Relaxed structures: Cd4ZnSTe4

One point defect at a time was put into Cd4ZnSTe4: Zn-on-Cd antisite (site 2 of 4); Te vacancy (site 2 of 4). The perfect cell has 30 atoms. Its lattice was held, and the atoms relaxed.

A neutral Zn-on-Cd antisite (site 2 of 4) in Cd4ZnSTe4 (Cm), 30-atom cell, relaxed in r2SCAN (VASP):
30
Lattice="7.4057 -6.7157 0.0117 7.4057 6.7157 0.0117 -5.3708 0 9.5207" pbc="T T T"
Te 10.11 -2.352 0.547
Te 2.705 0.113 0.535
Te 10.055 2.239 0.489
Cd 3.278 -2.211 2.047
Zn 3.302 2.239 2.023
Cd 10.684 -0.028 2.059
Te 6.097 -2.232 2.213
Te 13.503 -0.007 2.225
Te 5.951 2.239 2.222
Cd 6.791 -4.477 3.77
Cd 6.703 0.016 3.803
Cd 6.703 4.462 3.803
Te 2.139 2.239 4.45
Te 2.029 -2.243 4.583
Te 9.435 0.004 4.594
Zn 2.629 -4.477 5.946
Zn 2.615 0.019 5.918
Zn 2.615 4.459 5.918
Te 5.312 -4.477 6.194
Te 5.281 -0.017 6.252
Te 5.281 4.494 6.252
Cd 6.274 2.239 7.638
Cd 6.28 -2.261 7.664
Cd -1.126 0.023 7.652
S 1.432 -4.477 7.966
S 1.441 0.006 7.955
S 1.441 4.471 7.955
Cd 2.032 -2.239 9.203
Cd 9.438 0 9.214
Cd 1.964 2.239 9.235

A neutral Zn-on-Cd antisite (site 2 of 4) in Cd4ZnSTe4 (Cm), 30-atom cell, relaxed in PBEsol (VASP):
30
Lattice="7.3355 -6.6542 0.0105 7.3355 6.6542 0.0105 -5.3214 0 9.4343" pbc="T T T"
Te 10.016 -2.328 0.537
Te 2.68 0.11 0.526
Te 9.965 2.218 0.478
Cd 3.248 -2.192 2.024
Cd 10.583 -0.026 2.035
Zn 3.263 2.218 2.006
Te 6.04 -2.212 2.194
Te 13.376 -0.006 2.205
Te 5.894 2.218 2.2
Cd 6.724 -4.436 3.737
Cd 6.641 0.016 3.766
Cd 6.641 4.42 3.766
Te 2.115 2.218 4.41
Te 2.01 -2.222 4.536
Te 9.346 0.004 4.546
Zn 2.6 -4.436 5.892
Zn 2.585 0.018 5.862
Zn 2.585 4.418 5.862
Te 5.261 -4.436 6.138
Te 5.231 -0.018 6.191
Te 5.231 4.454 6.191
Cd 6.222 -2.24 7.592
Cd -1.114 0.021 7.581
Cd 6.216 2.218 7.562
S 1.415 -4.436 7.901
S 1.425 0.005 7.891
S 1.425 4.431 7.891
Cd 2.01 -2.218 9.121
Cd 9.345 0 9.132
Cd 1.944 2.218 9.154

A neutral Te vacancy (site 2 of 4) in Cd4ZnSTe4 (Cm), 30-atom cell, relaxed in r2SCAN (VASP):
29
Lattice="7.4057 -6.7157 0.0117 7.4057 6.7157 0.0117 -5.3708 0 9.5207" pbc="T T T"
Te 10.049 2.239 0.546
Te 10.233 -2.413 0.601
Te 2.828 0.175 0.589
Cd 3.294 -2.169 2.086
Cd 10.7 -0.069 2.097
Te 6.123 -2.036 2.335
Te 6.123 6.513 2.335
Cd 4.067 2.239 2.358
Cd 6.44 0.657 3.633
Cd 6.44 3.821 3.633
Cd 6.759 -4.477 3.732
Te 1.836 -2.318 4.526
Te 9.242 0.08 4.538
Te 2.089 2.239 4.543
Zn 2.584 -4.477 5.936
Zn 2.52 -0.063 5.892
Zn 2.52 4.541 5.892
Te 5.279 -4.477 6.178
Te 5.211 -0.009 6.188
Te 5.211 4.486 6.188
Cd 6.239 -2.233 7.633
Cd -1.166 -0.006 7.621
Cd 6.214 2.239 7.635
S 1.4 -4.477 8.006
S 1.423 -0.063 7.982
S 1.423 4.54 7.982
Cd 2.256 2.239 8.688
Cd 2.073 -6.634 9.354
Cd 2.073 -2.32 9.354

A neutral Te vacancy (site 2 of 4) in Cd4ZnSTe4 (Cm), 30-atom cell, relaxed in PBEsol (VASP):
29
Lattice="7.3355 -6.6542 0.0105 7.3355 6.6542 0.0105 -5.3214 0 9.4343" pbc="T T T"
Te 9.974 2.218 0.532
Te 10.137 -2.404 0.6
Te 2.802 0.186 0.59
Cd 3.265 -2.149 2.06
Cd 10.6 -0.069 2.07
Te 6.067 -2.012 2.326
Cd 4.043 2.218 2.34
Te 6.067 6.448 2.326
Cd 6.375 0.659 3.592
Cd 6.375 3.777 3.592
Cd 6.7 -4.436 3.703
Te 1.806 -2.3 4.472
Te 9.141 0.082 4.483
Te 2.078 2.218 4.495
Zn 2.487 -0.067 5.836
Zn 2.487 4.503 5.836
Zn 2.558 -4.436 5.877
Te 5.232 -4.436 6.124
Te 5.161 -0.015 6.12
Te 5.161 4.451 6.12
Cd 6.152 2.218 7.549
Cd 6.18 -2.211 7.569
Cd -1.155 -0.007 7.558
S 1.381 -4.436 7.934
S 1.406 -0.068 7.919
S 1.406 4.505 7.919
Cd 2.238 2.218 8.613
Cd 2.046 -6.57 9.275
Cd 2.046 -2.302 9.275
